Relaxed structures: Sr2CaMgCl8

The Mg and Ca atoms of Sr2CaMgCl8 were arranged in different patterns on the sites that they share. All patterns used one cell of 24 atoms with 4 of these sites, and the atoms and the lattice relaxed.

Sr2CaMgCl8 (Cmmm), relaxed in PBEsol (VASP):
{"group": "Cmmm", "cell": {"a": 9.054, "b": 9.075, "c": 8.308}, "sites": [["Ca", "2b", 0, 0.5, 0], ["Cl", "4g", 0.2039, 0, 0], ["Cl", "4h", 0.2224, 0, 0.5], ["Cl", "8n", 0, 0.3171, 0.268], ["Mg", "2c", 0, 0.5, 0.5], ["Sr", "4k", 0, 0, 0.2581]]}

Sr2CaMgCl8 (Cmmm), relaxed in r2SCAN (VASP):
{"group": "Cmmm", "cell": {"a": 9.126, "b": 9.146, "c": 8.36}, "sites": [["Ca", "2b", 0, 0.5, 0], ["Cl", "4g", 0.2042, 0, 0], ["Cl", "4h", 0.2238, 0, 0.5], ["Cl", "8n", 0, 0.317, 0.2691], ["Mg", "2c", 0, 0.5, 0.5], ["Sr", "4k", 0, 0, 0.2586]]}

Sr2CaMgCl8 (Pmmm), relaxed in HSE06 (VASP):
{"group": "Pmmm", "cell": {"a": 4.199, "b": 9.128, "c": 9.234}, "sites": [["Ca", "1b", 0.5, 0, 0], ["Cl", "2o", 0.5, 0.2936, 0], ["Cl", "2p", 0.5, 0.2217, 0.5], ["Cl", "2q", 0, 0, 0.1907], ["Cl", "2r", 0, 0.5, 0.3236], ["Mg", "1h", 0.5, 0.5, 0.5], ["Sr", "1c", 0, 0, 0.5], ["Sr", "1e", 0, 0.5, 0]]}

Sr2CaMgCl8 (Pmmm), relaxed in PBEsol (VASP):
{"group": "Pmmm", "cell": {"a": 4.151, "b": 9.049, "c": 9.127}, "sites": [["Ca", "1b", 0.5, 0, 0], ["Cl", "2o", 0.5, 0.293, 0], ["Cl", "2p", 0.5, 0.2208, 0.5], ["Cl", "2q", 0, 0, 0.1905], ["Cl", "2r", 0, 0.5, 0.3227], ["Mg", "1h", 0.5, 0.5, 0.5], ["Sr", "1c", 0, 0, 0.5], ["Sr", "1e", 0, 0.5, 0]]}

Sr2CaMgCl8 (Pmmm), relaxed in r2SCAN (VASP):
{"group": "Pmmm", "cell": {"a": 4.178, "b": 9.118, "c": 9.204}, "sites": [["Ca", "1b", 0.5, 0, 0], ["Cl", "2o", 0.5, 0.2926, 0], ["Cl", "2p", 0.5, 0.2225, 0.5], ["Cl", "2q", 0, 0, 0.1911], ["Cl", "2r", 0, 0.5, 0.3226], ["Mg", "1h", 0.5, 0.5, 0.5], ["Sr", "1c", 0, 0, 0.5], ["Sr", "1e", 0, 0.5, 0]]}
